Relaxed structures: Cd3Zn2Se2Te3

Films of Cd3Zn2Se2Te3 with (11-20) faces were cut to different thicknesses. Each has the bulk's composition, and bare surfaces. Indices refer to the conventional cell of the ordered crystal (R3m). The in-plane lattice was held at the bulk's, and all atoms relaxed.

The (11-20) surface of Cd3Zn2Se2Te3 (R3m), 4.4 Å film, relaxed in HSE06:
20
Lattice="18.1686 -0.0007 0 -1.0668 7.5514 0 0 0 15.1762" pbc="T T F"
Te 15.193 3.259 6.084
Te 11.761 0.086 6.294
Te 0.068 6.307 6.308
Se 4.526 1.763 6.361
Se 7.734 4.741 6.357
Cd 14.256 0.904 7.239
Zn 17.449 3.966 7.182
Cd 6.865 2.462 7.258
Zn 9.888 5.34 7.254
Cd 2.577 7.037 7.269
Zn 10.421 1.564 7.923
Cd 3.11 3.262 7.907
Cd 13.723 4.68 7.937
Cd 6.332 6.238 7.918
Zn 17.982 0.191 7.994
Se 8.268 0.965 8.819
Se 3.993 5.539 8.816
Te 0.602 2.532 8.868
Te 11.228 3.862 8.882
Te 14.659 7.035 9.093

The (11-20) surface of Cd3Zn2Se2Te3 (R3m), 4.4 Å film, relaxed in PBEsol:
20
Lattice="17.9621 -0.0001 0 -1.0544 7.4638 0 0 0 15.1762" pbc="T T F"
Te 15.025 3.222 6.08
Te 11.623 0.084 6.295
Se 4.479 1.738 6.342
Se 7.65 4.687 6.339
Te 0.066 6.233 6.31
Zn 17.247 3.923 7.195
Cd 14.091 0.899 7.257
Cd 6.79 2.433 7.271
Zn 9.771 5.281 7.265
Cd 2.55 6.953 7.287
Zn 10.298 1.549 7.911
Cd 3.077 3.221 7.889
Cd 13.563 4.631 7.919
Cd 6.263 6.165 7.905
Zn 17.774 0.191 7.982
Se 8.178 0.955 8.837
Se 3.952 5.47 8.835
Te 0.593 2.501 8.866
Te 11.096 3.816 8.881
Te 14.498 6.954 9.096

The (11-20) surface of Cd3Zn2Se2Te3 (R3m), 4.4 Å film, relaxed in r2SCAN:
20
Lattice="18.128 0.0017 0 -1.0634 7.5275 0 0 0 15.1762" pbc="T T F"
Te 15.168 3.248 6.071
Te 11.73 0.086 6.305
Se 7.729 4.727 6.345
Te 0.06 6.288 6.321
Se 4.527 1.747 6.352
Zn 17.401 3.959 7.183
Cd 14.222 0.91 7.259
Cd 6.854 2.461 7.272
Zn 9.861 5.327 7.257
Cd 2.568 7.013 7.289
Zn 10.393 1.563 7.919
Cd 3.1 3.249 7.887
Cd 13.691 4.674 7.918
Cd 6.323 6.225 7.905
Zn 17.932 0.195 7.993
Se 8.261 0.964 8.831
Se 3.996 5.511 8.824
Te 0.592 2.524 8.855
Te 11.198 3.849 8.871
Te 14.636 7.011 9.105

The (11-20) surface of Cd3Zn2Se2Te3 (R3m), 6.5 Å film, relaxed in HSE06:
30
Lattice="18.1686 -0.0007 0 -1.0668 7.5514 0 0 0 17.3525" pbc="T T F"
Te 15.053 3.455 6.144
Te 11.528 0.297 6.341
Te -0.001 6.402 6.349
Se 4.402 1.885 6.385
Se 7.583 4.885 6.39
Cd 14.183 0.918 6.809
Cd 6.865 2.456 6.926
Zn 17.467 3.964 6.939
Cd 2.638 7.001 6.933
Zn 9.842 5.41 6.981
Se 8.184 0.999 8.676
Zn 10.67 1.273 8.676
Te 0.623 2.51 8.676
Cd 3.471 2.893 8.676
Te 11.204 3.941 8.676
Cd 14.064 4.299 8.676
Se 3.978 5.55 8.676
Cd 6.642 5.894 8.676
Te 14.632 7.069 8.676
Zn -0.867 7.374 8.676
Cd 6.865 2.456 10.427
Zn 17.467 3.964 10.413
Zn 9.842 5.41 10.371
Cd 2.638 7.001 10.419
Cd 14.183 0.918 10.544
Te 11.528 0.297 11.012
Se 4.402 1.885 10.968
Se 7.583 4.885 10.963
Te -0.001 6.402 11.004
Te 15.053 3.455 11.208

The (11-20) surface of Cd3Zn2Se2Te3 (R3m), 6.5 Å film, relaxed in PBEsol:
30
Lattice="17.9621 -0.0001 0 -1.0544 7.4638 0 0 0 17.3525" pbc="T T F"
Te 14.884 3.428 6.153
Te 11.382 0.298 6.358
Se 4.337 1.873 6.382
Se 7.503 4.837 6.388
Te -0.012 6.329 6.367
Cd 14.008 0.926 6.866
Cd 6.772 2.441 6.978
Zn 17.26 3.923 6.992
Zn 9.73 5.353 7.037
Cd 2.599 6.928 6.99
Se 8.104 0.976 8.676
Zn 10.561 1.247 8.676
Te 0.623 2.462 8.676
Cd 3.442 2.839 8.676
Te 11.093 3.876 8.676
Cd 13.924 4.227 8.676
Se 3.957 5.467 8.676
Cd 6.599 5.806 8.676
Te 14.48 6.975 8.676
Zn -0.848 7.276 8.676
Zn 9.73 5.353 10.315
Cd 6.772 2.441 10.374
Zn 17.26 3.923 10.36
Cd 2.599 6.928 10.362
Cd 14.008 0.926 10.487
Te 11.382 0.298 10.994
Se 4.337 1.873 10.971
Se 7.503 4.837 10.965
Te -0.012 6.329 10.986
Te 14.884 3.428 11.199

The (11-20) surface of Cd3Zn2Se2Te3 (R3m), 6.5 Å film, relaxed in r2SCAN:
30
Lattice="18.128 0.0017 0 -1.0634 7.5275 0 0 0 17.3525" pbc="T T F"
Te 15.029 3.448 6.136
Te 11.49 0.297 6.35
Se 4.389 1.882 6.379
Se 7.581 4.873 6.383
Te -0.008 6.379 6.359
Cd 14.141 0.924 6.834
Cd 6.845 2.456 6.948
Zn 17.417 3.962 6.967
Zn 9.816 5.402 7.011
Cd 2.626 6.983 6.961
Se 8.177 0.991 8.676
Zn 10.647 1.269 8.676
Te 0.616 2.5 8.676
Cd 3.467 2.874 8.676
Te 11.179 3.926 8.676
Cd 14.046 4.268 8.676
Se 3.989 5.523 8.676
Cd 6.65 5.866 8.676
Te 14.61 7.041 8.676
Zn -0.863 7.35 8.676
Zn 9.816 5.402 10.342
Cd 6.845 2.456 10.405
Zn 17.417 3.962 10.386
Cd 2.626 6.983 10.392
Cd 14.141 0.924 10.519
Te 11.49 0.297 11.003
Se 4.389 1.882 10.974
Se 7.581 4.873 10.97
Te -0.008 6.379 10.993
Te 15.029 3.448 11.216

The (11-20) surface of Cd3Zn2Se2Te3 (R3m), 8.7 Å film, relaxed in HSE06:
40
Lattice="18.1686 -0.0007 0 -1.0668 7.5514 0 0 0 19.5287" pbc="T T F"
Te 15.091 3.426 5.992
Te 11.52 0.295 6.3
Te 0.001 6.415 6.32
Se 4.434 1.866 6.353
Se 7.574 4.866 6.35
Cd 14.145 0.98 6.888
Zn 17.423 4.006 6.991
Cd 6.845 2.484 7.079
Zn 9.792 5.443 7.057
Cd 2.588 7.052 7.092
Cd 13.955 4.392 8.368
Zn 10.627 1.345 8.547
Cd 3.393 2.984 8.487
Cd 6.564 5.967 8.511
Zn -0.959 7.468 8.532
Te 0.58 2.57 8.727
Te 11.152 3.986 8.73
Te 14.573 7.114 8.741
Se 8.17 1.027 8.786
Se 3.93 5.597 8.793
Se 4.464 1.821 10.736
Se 7.637 4.803 10.742
Te 11.686 0.211 10.798
Te 15.107 3.338 10.788
Te 0.046 6.346 10.802
Cd 7.098 2.192 11.018
Zn -0.425 3.692 10.996
Zn 10.093 5.121 10.982
Cd 2.86 6.759 11.041
Cd 14.488 0.616 11.16
Cd 3.122 3.276 12.436
Cd 6.312 6.259 12.45
Zn 17.957 0.23 12.537
Zn 10.325 1.667 12.472
Cd 13.612 4.756 12.641
Se 8.107 1.09 13.179
Te 0.535 2.639 13.209
Te 10.987 4.07 13.229
Se 3.901 5.642 13.176
Te 14.557 7.202 13.536

The (11-20) surface of Cd3Zn2Se2Te3 (R3m), 8.7 Å film, relaxed in PBEsol:
40
Lattice="17.9621 -0.0001 0 -1.0544 7.4638 0 0 0 19.5287" pbc="T T F"
Te 14.927 3.388 6.003
Te 11.378 0.299 6.334
Se 4.38 1.848 6.363
Se 7.49 4.813 6.355
Te -0.011 6.345 6.355
Cd 13.972 0.99 6.963
Zn 17.213 3.966 7.046
Cd 6.755 2.469 7.149
Zn 9.67 5.39 7.113
Cd 2.545 6.984 7.165
Cd 13.804 4.327 8.366
Cd 3.357 2.937 8.496
Cd 6.504 5.889 8.515
Zn 10.52 1.328 8.569
Zn -0.944 7.376 8.555
Te 0.572 2.532 8.744
Te 11.031 3.936 8.747
Se 8.092 1.008 8.812
Se 3.897 5.521 8.818
Te 14.415 7.023 8.769
Se 4.424 1.789 10.711
Se 7.565 4.74 10.717
Te 11.558 0.204 10.782
Te 14.942 3.291 10.759
Te 0.045 6.264 10.785
Cd 7.031 2.157 11.014
Zn -0.417 3.644 10.973
Zn 9.993 5.059 10.96
Cd 2.83 6.669 11.033
Cd 14.331 0.595 11.163
Zn 10.197 1.658 12.416
Cd 3.072 3.252 12.364
Cd 6.228 6.201 12.38
Zn 17.74 0.234 12.483
Cd 13.444 4.722 12.566
Se 8.017 1.082 13.173
Te 0.517 2.613 13.174
Te 10.851 4.031 13.195
Se 3.853 5.58 13.166
Te 14.4 7.12 13.526

The (11-20) surface of Cd3Zn2Se2Te3 (R3m), 8.7 Å film, relaxed in r2SCAN:
40
Lattice="18.128 0.0017 0 -1.0634 7.5275 0 0 0 19.5287" pbc="T T F"
Te 15.071 3.414 5.979
Te 11.482 0.297 6.32
Se 4.43 1.859 6.347
Se 7.568 4.853 6.342
Te -0.009 6.396 6.342
Cd 14.103 0.992 6.922
Zn 17.372 4.002 7.013
Cd 6.827 2.487 7.112
Zn 9.759 5.436 7.081
Cd 2.572 7.04 7.132
Cd 13.929 4.368 8.356
Cd 3.388 2.969 8.482
Cd 6.561 5.944 8.506
Zn -0.956 7.443 8.55
Zn 10.608 1.341 8.563
Te 0.574 2.56 8.724
Te 11.125 3.973 8.727
Se 8.165 1.02 8.799
Se 3.932 5.573 8.807
Te 14.548 7.088 8.751
Se 4.464 1.809 10.722
Se 7.634 4.784 10.729
Te 11.656 0.209 10.802
Te 15.08 3.324 10.777
Te 0.043 6.324 10.805
Cd 7.093 2.181 11.023
Zn -0.424 3.679 10.979
Zn 10.076 5.104 10.966
Cd 2.856 6.733 11.047
Cd 14.461 0.604 11.172
Zn 10.291 1.672 12.448
Cd 3.104 3.276 12.397
Cd 6.295 6.25 12.416
Zn 17.904 0.238 12.515
Cd 13.571 4.756 12.607
Se 8.099 1.089 13.187
Te 0.523 2.632 13.187
Te 10.951 4.061 13.209
Se 3.898 5.623 13.182
Te 14.539 7.178 13.549
